Relaxed structures: LaPbAlNbO6

Hydrostatic pressure was applied to LaPbAlNbO6. The atoms and the lattice relaxed at each pressure.

LaPbAlNbO6 (F-43m), unstable to distortion according to a learned potential, relaxed in PBE (VASP):
{"group": "F-43m", "cell": {"a": 7.9}, "sites": [["Al", "4d", 0.25, 0.25, 0.75], ["La", "4b", 0, 0, 0.5], ["Nb", "4c", 0.25, 0.25, 0.25], ["O", "24g", 0.0073, 0.25, 0.75], ["Pb", "4a", 0, 0, 0]]}

LaPbAlNbO6 (F-43m), at 5 GPa, relaxed in PBE (VASP):
{"group": "F-43m", "cell": {"a": 7.83}, "sites": [["Al", "4c", 0.25, 0.25, 0.25], ["La", "4b", 0, 0, 0.5], ["Nb", "4d", 0.25, 0.25, 0.75], ["O", "24g", 0.0078, 0.25, 0.25], ["Pb", "4a", 0, 0, 0]]}

LaPbAlNbO6 (F-43m), at 5 GPa, relaxed in r2SCAN (our DFT code):
{"group": "F-43m", "cell": {"a": 7.785}, "sites": [["Al", "4d", 0.25, 0.25, 0.75], ["La", "4b", 0, 0, 0.5], ["Nb", "4c", 0.25, 0.25, 0.25], ["O", "24g", 0.0083, 0.25, 0.75], ["Pb", "4a", 0, 0, 0]]}

LaPbAlNbO6 (F-43m), at 10 GPa, relaxed in PBE (VASP):
{"group": "F-43m", "cell": {"a": 7.768}, "sites": [["Al", "4d", 0.25, 0.25, 0.75], ["La", "4b", 0, 0, 0.5], ["Nb", "4c", 0.25, 0.25, 0.25], ["O", "24g", 0.0082, 0.25, 0.75], ["Pb", "4a", 0, 0, 0]]}

LaPbAlNbO6 (F-43m), at 10 GPa, relaxed in r2SCAN (our DFT code):
{"group": "F-43m", "cell": {"a": 7.728}, "sites": [["Al", "4c", 0.25, 0.25, 0.25], ["La", "4b", 0, 0, 0.5], ["Nb", "4d", 0.25, 0.25, 0.75], ["O", "24g", 0.0086, 0.25, 0.25], ["Pb", "4a", 0, 0, 0]]}

LaPbAlNbO6 (F-43m), at 20 GPa, relaxed in PBE (VASP):
{"group": "F-43m", "cell": {"a": 7.661}, "sites": [["Al", "4c", 0.25, 0.25, 0.25], ["La", "4b", 0, 0, 0.5], ["Nb", "4d", 0.25, 0.25, 0.75], ["O", "24g", 0.0088, 0.25, 0.25], ["Pb", "4a", 0, 0, 0]]}

LaPbAlNbO6 (F-43m), at 20 GPa, relaxed in r2SCAN (our DFT code):
{"group": "F-43m", "cell": {"a": 7.628}, "sites": [["Al", "4d", 0.25, 0.25, 0.75], ["La", "4b", 0, 0, 0.5], ["Nb", "4c", 0.25, 0.25, 0.25], ["O", "24g", 0.0092, 0.25, 0.75], ["Pb", "4a", 0, 0, 0]]}
